Relaxed structures: K2PdS2

Films of K2PdS2 with (100) faces were cut to different thicknesses. Each has the bulk's composition, and bare surfaces. The in-plane lattice was held at the bulk's, and all atoms relaxed.

K2PdS2 (Immm), relaxed in r2SCAN+D3(BJ):
{"group": "Immm", "cell": {"a": 3.598, "b": 7.07, "c": 9.246}, "sites": [["K", "4i", 0, 0, 0.3085], ["Pd", "2b", 0, 0.5, 0.5], ["S", "4g", 0, 0.2192, 0]]}

The (100) surface of K2PdS2 (Immm), 5.4 Å film, relaxed in r2SCAN:
15
Lattice="9.3631 0 0 0 7.1422 0 0 0 16.6004" pbc="T T F"
S 4.682 2.458 6.222
S 4.682 4.684 6.222
K 1.807 3.571 6.312
K 7.556 3.571 6.312
Pd 0 0 6.915
K 2.883 0 8.3
K 6.48 0 8.3
S 0 1.888 8.3
Pd 4.682 3.571 8.3
S 0 5.254 8.3
Pd 0 0 9.685
K 1.807 3.571 10.288
K 7.556 3.571 10.288
S 4.682 2.458 10.378
S 4.682 4.684 10.378

The (100) surface of K2PdS2 (Immm), 5.4 Å film, relaxed in PBEsol:
15
Lattice="9.3345 0 0 0 7.0092 0 0 0 16.6004" pbc="T T F"
S 4.667 2.401 6.241
S 4.667 4.609 6.241
K 1.811 3.505 6.324
K 7.523 3.505 6.324
Pd 0 0 6.934
K 2.864 0 8.3
K 6.47 0 8.3
S 0 1.875 8.3
Pd 4.667 3.505 8.3
S 0 5.134 8.3
Pd 0 0 9.666
K 1.811 3.505 10.276
K 7.523 3.505 10.276
S 4.667 2.401 10.36
S 4.667 4.609 10.36

The (100) surface of K2PdS2 (Immm), 5.4 Å film, relaxed in r2SCAN+D3(BJ):
15
Lattice="9.248 0 0 0 7.0698 0 0 0 16.6004" pbc="T T F"
S 4.624 2.419 6.226
S 4.624 4.651 6.226
K 1.773 3.535 6.295
K 7.475 3.535 6.295
Pd 0 0 6.91
K 2.87 0 8.3
K 6.379 0 8.3
S 0 1.878 8.3
Pd 4.624 3.535 8.3
S 0 5.192 8.3
Pd 0 0 9.69
K 1.773 3.535 10.306
K 7.475 3.535 10.306
S 4.624 2.419 10.374
S 4.624 4.651 10.374

The (100) surface of K2PdS2 (Immm), 7.2 Å film, relaxed in r2SCAN:
20
Lattice="9.3631 0 0 0 7.1422 0 0 0 18.4006" pbc="T T F"
K 1.822 3.571 6.214
K 7.542 3.571 6.214
S 4.682 2.512 6.524
S 4.682 4.63 6.524
Pd 0 0 6.835
S 0 1.853 8.11
S 0 5.289 8.11
K 2.909 0 8.186
K 6.454 0 8.186
Pd 4.682 3.571 8.707
Pd 0 0 9.693
K 1.773 3.571 10.215
K 7.59 3.571 10.215
S 4.682 1.718 10.29
S 4.682 5.424 10.29
Pd 4.682 3.571 11.565
S 0 1.059 11.877
S 0 6.083 11.877
K 2.86 0 12.186
K 6.503 0 12.186

The (100) surface of K2PdS2 (Immm), 7.2 Å film, relaxed in PBEsol:
20
Lattice="9.3345 0 0 0 7.0092 0 0 0 18.4006" pbc="T T F"
K 1.83 3.505 6.234
K 7.504 3.505 6.234
S 4.667 2.447 6.557
S 4.667 4.562 6.557
Pd 0 0 6.881
S 0 1.847 8.13
S 0 5.162 8.13
K 2.893 0 8.197
K 6.441 0 8.197
Pd 4.667 3.505 8.703
Pd 0 0 9.698
K 1.774 3.505 10.203
K 7.561 3.505 10.203
S 4.667 1.658 10.271
S 4.667 5.352 10.271
Pd 4.667 3.505 11.52
S 0 1.058 11.844
S 0 5.952 11.844
K 2.837 0 12.166
K 6.497 0 12.166

The (100) surface of K2PdS2 (Immm), 7.2 Å film, relaxed in r2SCAN+D3(BJ):
20
Lattice="9.248 0 0 0 7.0698 0 0 0 18.4006" pbc="T T F"
K 1.79 3.535 6.19
K 7.458 3.535 6.19
S 4.624 2.476 6.531
S 4.624 4.594 6.531
Pd 0 0 6.815
S 0 1.84 8.106
S 0 5.23 8.106
K 2.881 0 8.185
K 6.367 0 8.185
Pd 4.624 3.535 8.716
Pd 0 0 9.685
K 1.743 3.535 10.216
K 7.505 3.535 10.216
S 4.624 1.695 10.295
S 4.624 5.375 10.295
Pd 4.624 3.535 11.586
S 0 1.059 11.869
S 0 6.01 11.869
K 2.834 0 12.21
K 6.414 0 12.21

The (100) surface of K2PdS2 (Immm), 9.0 Å film, relaxed in r2SCAN:
25
Lattice="9.3631 0 0 0 7.1422 0 0 0 20.2008" pbc="T T F"
S 4.682 2.491 6.258
K 1.788 3.571 6.327
K 7.575 3.571 6.327
S 4.682 4.652 6.258
Pd 0 0 7.032
K 2.872 0 8.209
K 6.491 0 8.209
S 0 1.842 8.29
Pd 4.682 3.571 8.34
S 0 5.301 8.29
Pd 0 0 10.1
S 4.682 1.968 10.1
K 1.841 3.571 10.1
K 7.522 3.571 10.1
S 4.682 5.175 10.1
S 0 1.842 11.911
Pd 4.682 3.571 11.86
S 0 5.301 11.911
K 2.872 0 11.992
K 6.491 0 11.992
Pd 0 0 13.169
S 4.682 2.491 13.943
K 1.788 3.571 13.874
K 7.575 3.571 13.874
S 4.682 4.652 13.943

The (100) surface of K2PdS2 (Immm), 9.0 Å film, relaxed in PBEsol:
25
Lattice="9.3345 0 0 0 7.0092 0 0 0 20.2008" pbc="T T F"
S 4.667 2.425 6.278
S 4.667 4.584 6.278
K 1.796 3.505 6.355
K 7.539 3.505 6.355
Pd 0 0 7.096
K 2.867 0 8.223
K 6.467 0 8.223
S 0 1.833 8.335
Pd 4.667 3.505 8.343
S 0 5.177 8.335
Pd 0 0 10.1
S 4.667 1.936 10.1
K 1.859 3.505 10.1
K 7.475 3.505 10.1
S 4.667 5.073 10.1
S 0 1.833 11.866
Pd 4.667 3.505 11.858
S 0 5.177 11.866
K 2.867 0 11.978
K 6.467 0 11.978
Pd 0 0 13.105
K 1.796 3.505 13.845
K 7.539 3.505 13.845
S 4.667 2.425 13.922
S 4.667 4.584 13.922

The (100) surface of K2PdS2 (Immm), 9.0 Å film, relaxed in r2SCAN+D3(BJ):
25
Lattice="9.248 0 0 0 7.0698 0 0 0 20.2008" pbc="T T F"
S 4.624 2.453 6.262
K 1.752 3.535 6.326
K 7.496 3.535 6.326
S 4.624 4.617 6.262
Pd 0 0 6.999
K 2.842 0 8.212
K 6.406 0 8.212
S 0 1.819 8.295
Pd 4.624 3.535 8.342
S 0 5.251 8.295
Pd 0 0 10.1
S 4.624 1.937 10.1
K 1.82 3.535 10.1
K 7.428 3.535 10.1
S 4.624 5.133 10.1
S 0 1.819 11.906
Pd 4.624 3.535 11.859
S 0 5.251 11.906
K 2.842 0 11.989
K 6.406 0 11.989
Pd 0 0 13.202
S 4.624 2.453 13.939
K 1.752 3.535 13.875
K 7.496 3.535 13.875
S 4.624 4.617 13.939

The (100) surface of K2PdS2 (Immm), 10.8 Å film, relaxed in r2SCAN:
30
Lattice="9.3631 0 0 0 7.1422 0 0 0 22.001" pbc="T T F"
S 4.682 2.522 6.302
K 1.778 3.571 6.334
K 7.585 3.571 6.334
S 4.682 4.62 6.302
Pd 0 0 6.938
K 2.881 0 8.214
K 6.482 0 8.214
S 0 1.817 8.261
S 0 5.325 8.261
Pd 4.682 3.571 8.438
Pd 0 0 9.906
S 4.682 2.002 10.156
K 1.825 3.571 10.167
K 7.539 3.571 10.167
S 4.682 5.14 10.156
K 2.857 0 11.834
K 6.506 0 11.834
S 0 1.569 11.845
S 0 5.573 11.845
Pd 4.682 3.571 12.095
Pd 0 0 13.563
S 4.682 1.754 13.74
S 4.682 5.388 13.74
K 1.801 3.571 13.787
K 7.562 3.571 13.787
Pd 4.682 3.571 15.063
K 2.904 0 15.667
K 6.459 0 15.667
S 0 1.049 15.699
S 0 6.094 15.699

The (100) surface of K2PdS2 (Immm), 10.8 Å film, relaxed in PBEsol:
30
Lattice="9.3345 0 0 0 7.0092 0 0 0 22.001" pbc="T T F"
S 4.667 2.456 6.342
S 4.667 4.554 6.342
K 1.787 3.505 6.36
K 7.548 3.505 6.36
Pd 0 0 6.985
K 2.87 0 8.24
K 6.464 0 8.24
S 0 1.805 8.297
S 0 5.205 8.297
Pd 4.667 3.505 8.453
Pd 0 0 9.912
S 4.667 1.97 10.181
K 1.829 3.505 10.172
K 7.506 3.505 10.172
S 4.667 5.039 10.181
K 2.839 0 11.829
K 6.496 0 11.829
S 0 1.535 11.82
S 0 5.475 11.82
Pd 4.667 3.505 12.09
Pd 0 0 13.548
S 4.667 1.7 13.704
S 4.667 5.309 13.704
K 1.797 3.505 13.761
K 7.538 3.505 13.761
Pd 4.667 3.505 15.016
K 2.881 0 15.641
K 6.454 0 15.641
S 0 1.049 15.659
S 0 5.96 15.659

The (100) surface of K2PdS2 (Immm), 10.8 Å film, relaxed in r2SCAN+D3(BJ):
30
Lattice="9.248 0 0 0 7.0698 0 0 0 22.001" pbc="T T F"
S 4.624 2.485 6.303
K 1.743 3.535 6.333
K 7.505 3.535 6.333
S 4.624 4.585 6.303
Pd 0 0 6.929
K 2.856 0 8.219
K 6.392 0 8.219
S 0 1.803 8.273
S 0 5.267 8.273
Pd 4.624 3.535 8.436
Pd 0 0 9.911
S 4.624 1.971 10.152
K 1.805 3.535 10.175
K 7.443 3.535 10.175
S 4.624 5.099 10.152
K 2.819 0 11.826
K 6.429 0 11.826
S 0 1.564 11.849
S 0 5.506 11.849
Pd 4.624 3.535 12.09
Pd 0 0 13.565
S 4.624 1.732 13.728
S 4.624 5.338 13.728
K 1.768 3.535 13.782
K 7.48 3.535 13.782
Pd 4.624 3.535 15.072
K 2.881 0 15.668
K 6.367 0 15.668
S 0 1.05 15.698
S 0 6.02 15.698
